Relaxed structures: HfO2

Biaxial strain was applied to HfO2 in the (001) plane. Positive strain is tensile. The atoms and the rest of the lattice relaxed, so that the only stress is the imposed one.

HfO2 (P42/nmc), -3% biaxial strain in the (001) plane, relaxed in PBE (VASP):
{"group": "P4_2/nmc", "origin": 2, "cell": {"a": 3.481, "c": 5.309}, "sites": [["Hf", "2b", 0.25, 0.75, 0.75], ["O", "4d", 0.25, 0.25, 0.4477]]}

HfO2 (P42/nmc), -3% biaxial strain in the (001) plane, other dimensions held, relaxed in PBE (VASP):
{"group": "P4_2/nmc", "origin": 2, "cell": {"a": 3.481, "c": 5.229}, "sites": [["Hf", "2b", 0.25, 0.75, 0.75], ["O", "4d", 0.25, 0.25, 0.4524]]}
